Relaxed structures: InGaAs2

In InGaAs2, one In atom in 6 (site 1 of 2) was replaced by Al, Cd or Er. All runs used one cell of 24 atoms, in which the atoms and the lattice relaxed.

InGaAs2 (Pmm2), relaxed in vdW-DF2 (VASP):
{"group": "Pmm2", "cell": {"a": 4.347, "b": 13.122, "c": 6.134}, "sites": [["As", "1b", 0, 0.5, 0.231], ["As", "1c", 0.5, 0, 0.7656], ["As", "2g", 0, 0.1547, 0.2667], ["As", "2h", 0.5, 0.3209, 0.7311], ["Ga", "1a", 0, 0, 0.0082], ["Ga", "2h", 0.5, 0.1558, 0.5044], ["In", "1d", 0.5, 0.5, 0.4949], ["In", "2g", 0, 0.3222, 0.9979]]}

InGaAs2 (Pmm2), relaxed in r2SCAN+D3(BJ) (our DFT code):
{"group": "Pmm2", "cell": {"a": 4.135, "b": 12.498, "c": 5.837}, "sites": [["As", "1b", 0, 0.5, 0.23], ["As", "1c", 0.5, 0, 0.7662], ["As", "2g", 0, 0.1535, 0.2679], ["As", "2h", 0.5, 0.3199, 0.7297], ["Ga", "1a", 0, 0, 0.0064], ["Ga", "2h", 0.5, 0.1551, 0.5036], ["In", "1d", 0.5, 0.5, 0.4969], ["In", "2g", 0, 0.3215, 0.999]]}

InGaAs2 (Pmm2), relaxed in HISS (our DFT code):
{"group": "Pmm2", "cell": {"a": 4.129, "b": 12.475, "c": 5.837}, "sites": [["As", "1b", 0, 0.5, 0.2316], ["As", "1c", 0.5, 0, 0.7648], ["As", "2g", 0, 0.1542, 0.2666], ["As", "2h", 0.5, 0.3206, 0.7309], ["Ga", "1a", 0, 0, 0.0062], ["Ga", "2h", 0.5, 0.1559, 0.5035], ["In", "1d", 0.5, 0.5, 0.4971], ["In", "2g", 0, 0.3223, 0.9991]]}

Al substituting for In (site 1 of 2) in InGaAs2 (Pmm2), 1 in 6, relaxed in r2SCAN (our DFT code):
24
Lattice="-4.132 -0.0015 -5.8298 4.132 -0.0015 -5.8298 0 -12.4687 -0.0032" pbc="T T T"
Ga 0 -12.46 -11.629
As 0 -6.232 -10.313
As 0 -10.545 -10.099
As 0 -1.912 -10.103
Ga -2.066 -10.495 -8.726
Ga 2.066 -10.495 -8.726
Ga -2.069 -1.939 -8.73
Ga 2.069 -1.939 -8.73
As -2.071 -4.012 -7.421
As 2.071 -4.012 -7.421
As -1.968 -8.485 -7.31
As 1.968 -8.485 -7.31
As -2.074 -12.456 -7.212
As 2.074 -12.456 -7.212
Ga 0 -12.423 -5.8
Al 0 -8.455 -5.838
In 0 -4.07 -5.836
As 0 -6.37 -4.533
As 0 -10.427 -4.321
As 0 -1.916 -4.294
In -2.061 -6.281 -2.932
In 2.061 -6.281 -2.932
In 0 -8.45 -0.012
In 0 -4.006 -0.011

Al substituting for In (site 1 of 2) in InGaAs2 (Pmm2), 1 in 6, relaxed in PBEsol (our DFT code):
24
Lattice="-4.1209 -0.0015 -5.8192 4.1209 -0.0015 -5.8192 0 -12.4443 -0.0031" pbc="T T T"
Ga 0 -12.436 -11.612
As 0 -6.22 -10.294
As 0 -10.524 -10.082
As 0 -1.909 -10.086
Ga -2.062 -10.476 -8.712
Ga 2.062 -10.476 -8.712
Ga -2.064 -1.935 -8.715
Ga 2.064 -1.935 -8.715
As -2.065 -4.006 -7.407
As 2.065 -4.006 -7.407
As -1.965 -8.467 -7.299
As 1.965 -8.467 -7.299
As -2.068 -12.432 -7.199
As 2.068 -12.432 -7.199
Ga 0 -12.398 -5.793
Al 0 -8.439 -5.824
In 0 -4.06 -5.823
As 0 -6.351 -4.523
As 0 -10.41 -4.311
As 0 -1.913 -4.288
In -2.055 -6.268 -2.922
In 2.055 -6.268 -2.922
In 0 -8.433 -0.011
In 0 -3.999 -0.007

Al substituting for In (site 1 of 2) in InGaAs2 (Pmm2), 1 in 6, relaxed in vdW-DF2 (VASP):
24
Lattice="-4.3139 -0.0015 -6.087 4.3139 -0.0015 -6.087 0 -13.0122 -0.0032" pbc="T T T"
Ga 0 -13.002 -12.136
As 0 -6.504 -10.763
As 0 -10.992 -10.551
As 0 -2.007 -10.558
Ga -2.155 -10.937 -9.106
Ga 2.155 -10.937 -9.106
Ga -2.16 -2.03 -9.114
Ga 2.16 -2.03 -9.114
As -2.165 -4.2 -7.745
As 2.165 -4.2 -7.745
As -2.04 -8.842 -7.61
As 2.04 -8.842 -7.61
As -2.167 -12.996 -7.537
As 2.167 -12.996 -7.537
Ga 0 -12.958 -6.051
Al 0 -8.818 -6.094
In 0 -4.263 -6.102
As 0 -6.668 -4.733
As 0 -10.853 -4.524
As 0 -2.013 -4.492
In -2.153 -6.562 -3.067
In 2.153 -6.562 -3.067
In 0 -8.81 -0.015
In 0 -4.19 -0.014

Al substituting for In (site 1 of 2) in InGaAs2 (Pmm2), 1 in 6, relaxed in r2SCAN+D3(BJ) (our DFT code):
24
Lattice="-4.1109 -0.0016 -5.801 4.1109 -0.0016 -5.801 0 -12.4113 -0.0034" pbc="T T T"
Ga 0 -12.402 -11.575
As 0 -6.204 -10.263
As 0 -1.901 -10.053
As 0 -10.498 -10.049
Ga -2.057 -10.449 -8.685
Ga 2.057 -10.449 -8.685
Ga -2.058 -1.929 -8.688
Ga 2.058 -1.929 -8.688
As -2.06 -3.993 -7.385
As 2.06 -3.993 -7.385
As -1.957 -8.448 -7.275
As 1.957 -8.448 -7.275
As -2.063 -12.399 -7.176
As 2.063 -12.399 -7.176
Ga 0 -12.365 -5.774
Al 0 -8.418 -5.809
In 0 -4.05 -5.804
As 0 -6.342 -4.512
As 0 -10.38 -4.299
As 0 -1.905 -4.272
In -2.05 -6.252 -2.914
In 2.05 -6.252 -2.914
In 0 -8.412 -0.012
In 0 -3.986 -0.009

Al substituting for In (site 1 of 2) in InGaAs2 (Pmm2), 1 in 6, relaxed in HISS (our DFT code):
24
Lattice="-4.1068 -0.0011 -5.8017 4.1068 -0.0011 -5.8017 0 -12.3943 -0.0023" pbc="T T T"
Ga 0 -12.386 -11.576
As 0 -6.196 -10.256
As 0 -10.477 -10.057
As 0 -1.907 -10.061
Ga -2.053 -10.427 -8.685
Ga 2.053 -10.427 -8.685
Ga -2.055 -1.934 -8.689
Ga 2.055 -1.934 -8.689
As -2.058 -3.992 -7.378
As 2.058 -3.992 -7.378
As -1.962 -8.426 -7.275
As 1.962 -8.426 -7.275
As -2.061 -12.382 -7.183
As 2.061 -12.382 -7.183
Ga 0 -12.352 -5.774
Al 0 -8.398 -5.808
In 0 -4.049 -5.805
As 0 -6.323 -4.5
As 0 -10.367 -4.301
As 0 -1.911 -4.277
In -2.05 -6.239 -2.914
In 2.05 -6.239 -2.914
In 0 -8.393 -0.009
In 0 -3.992 -0.008

Al substituting for In (site 1 of 2) in InGaAs2 (Pmm2), 1 in 6, relaxed in HSE06 (VASP):
24
Lattice="-4.13 -0.0013 -5.8306 4.13 -0.0013 -5.8306 0 -12.4573 -0.0027" pbc="T T T"
Ga 0 -12.449 -11.634
As 0 -6.226 -10.31
As 0 -10.531 -10.105
As 0 -1.915 -10.109
Ga -2.065 -10.48 -8.728
Ga 2.065 -10.48 -8.728
Ga -2.067 -1.942 -8.733
Ga 2.067 -1.942 -8.733
As -2.07 -4.013 -7.417
As 2.07 -4.013 -7.417
As -1.969 -8.471 -7.308
As 1.969 -8.471 -7.308
As -2.072 -12.444 -7.217
As 2.072 -12.444 -7.217
Ga 0 -12.412 -5.803
Al 0 -8.443 -5.838
In 0 -4.071 -5.836
As 0 -6.362 -4.526
As 0 -10.414 -4.323
As 0 -1.92 -4.298
In -2.061 -6.274 -2.93
In 2.061 -6.274 -2.93
In 0 -8.437 -0.01
In 0 -4.008 -0.01

Cd substituting for In (site 1 of 2) in InGaAs2 (Pmm2), 1 in 6, relaxed in r2SCAN (our DFT code):
24
Lattice="-4.1279 0.0018 -5.8931 4.1279 0.0018 -5.8931 0 -12.5469 0.0039" pbc="T T T"
Ga 0 -12.535 -11.743
As 0 -6.275 -10.429
As 0 -10.608 -10.207
As 0 -1.923 -10.209
Ga -2.062 -1.942 -8.806
Ga 2.062 -1.942 -8.806
As -2.044 -8.531 -7.5
As 2.044 -8.531 -7.5
As -2.055 -4.014 -7.482
As 2.055 -4.014 -7.482
As -2.057 -12.539 -7.262
As 2.057 -12.539 -7.262
Cd 0 -8.526 -5.87
In 0 -4.033 -5.872
Ga 0 -12.537 -5.834
As 0 -6.273 -4.564
As 0 -10.62 -4.319
As 0 -1.923 -4.305
In -2.038 -6.284 -2.965
In 2.038 -6.284 -2.965
Ga -2.041 -10.592 -2.929
Ga 2.041 -10.592 -2.929
In 0 -8.512 -0.03
In 0 -4.04 -0.004

Cd substituting for In (site 1 of 2) in InGaAs2 (Pmm2), 1 in 6, relaxed in PBEsol (our DFT code):
24
Lattice="-4.1158 0.0021 -5.874 4.1158 0.0021 -5.874 0 -12.5033 0.0046" pbc="T T T"
Ga 0 -12.489 -11.708
As 0 -6.254 -10.393
As 0 -10.566 -10.174
As 0 -1.916 -10.177
Ga -2.056 -1.935 -8.779
Ga 2.056 -1.935 -8.779
As -2.027 -8.498 -7.467
As 2.027 -8.498 -7.467
As -2.048 -4.003 -7.456
As 2.048 -4.003 -7.456
As -2.051 -12.494 -7.238
As 2.051 -12.494 -7.238
Cd 0 -8.499 -5.85
Ga 0 -12.493 -5.817
In 0 -4.022 -5.849
As 0 -6.263 -4.554
As 0 -10.574 -4.308
As 0 -1.917 -4.291
In -2.03 -6.264 -2.953
In 2.03 -6.264 -2.953
Ga -2.036 -10.553 -2.921
Ga 2.036 -10.553 -2.921
In 0 -8.481 -0.035
In 0 -4.027 -0.003

Cd substituting for In (site 1 of 2) in InGaAs2 (Pmm2), 1 in 6, relaxed in vdW-DF2 (VASP):
24
Lattice="-4.323 0.0018 -6.1607 4.323 0.0018 -6.1607 0 -13.1068 0.0038" pbc="T T T"
Ga 0 -13.096 -12.266
As 0 -6.557 -10.894
As 0 -11.069 -10.676
As 0 -2.023 -10.675
Ga -2.16 -2.038 -9.2
Ga 2.16 -2.038 -9.2
As -2.141 -8.902 -7.834
As 2.141 -8.902 -7.834
As -2.152 -4.205 -7.809
As 2.152 -4.205 -7.809
As -2.155 -13.099 -7.594
As 2.155 -13.099 -7.594
Ga 0 -13.097 -6.09
Cd 0 -8.895 -6.15
In 0 -4.221 -6.144
As 0 -6.552 -4.764
As 0 -11.079 -4.526
As 0 -2.021 -4.504
Ga -2.134 -11.056 -3.062
Ga 2.134 -11.056 -3.062
In -2.133 -6.564 -3.112
In 2.133 -6.564 -3.112
In 0 -8.883 -0.042
In 0 -4.231 -0.008

Cd substituting for In (site 1 of 2) in InGaAs2 (Pmm2), 1 in 6, relaxed in r2SCAN+D3(BJ) (our DFT code):
24
Lattice="-4.105 0.002 -5.8643 4.105 0.002 -5.8643 0 -12.4881 0.0042" pbc="T T T"
Ga 0 -12.476 -11.687
As 0 -6.246 -10.379
As 0 -10.559 -10.156
As 0 -1.912 -10.159
Ga -2.051 -1.931 -8.764
Ga 2.051 -1.931 -8.764
As -2.031 -8.492 -7.463
As 2.031 -8.492 -7.463
As -2.043 -3.994 -7.447
As 2.043 -3.994 -7.447
As -2.046 -12.48 -7.226
As 2.046 -12.48 -7.226
Ga 0 -12.478 -5.807
Cd 0 -8.489 -5.838
In 0 -4.012 -5.841
As 0 -6.245 -4.545
As 0 -10.572 -4.297
As 0 -1.911 -4.284
Ga -2.031 -10.544 -2.915
Ga 2.031 -10.544 -2.915
In -2.026 -6.255 -2.947
In 2.026 -6.255 -2.947
In 0 -8.474 -0.028
In 0 -4.02 -0.002

Cd substituting for In (site 1 of 2) in InGaAs2 (Pmm2), 1 in 6, relaxed in HSE06 (our DFT code):
24
Lattice="-4.1369 -0.0073 -5.9047 4.1369 -0.0073 -5.9047 0 -12.5657 -0.0155" pbc="T T T"
Ga 0 -12.571 -11.79
As 0 -6.304 -10.451
As 0 -10.637 -10.252
As 0 -1.953 -10.237
Ga -2.067 -1.964 -8.827
Ga 2.067 -1.964 -8.827
As -2.052 -8.55 -7.527
As 2.052 -8.55 -7.527
As -2.058 -4.042 -7.491
As 2.058 -4.042 -7.491
As -2.063 -12.573 -7.303
As 2.063 -12.573 -7.303
Ga 0 -12.564 -5.871
Cd 0 -8.531 -5.895
In 0 -4.053 -5.885
As 0 -6.291 -4.568
As 0 -10.644 -4.354
As 0 -1.944 -4.32
Ga -2.045 -10.603 -2.957
Ga 2.045 -10.603 -2.957
In -2.044 -6.291 -2.976
In 2.044 -6.291 -2.976
In 0 -8.514 -0.041
In 0 -4.052 -0.008
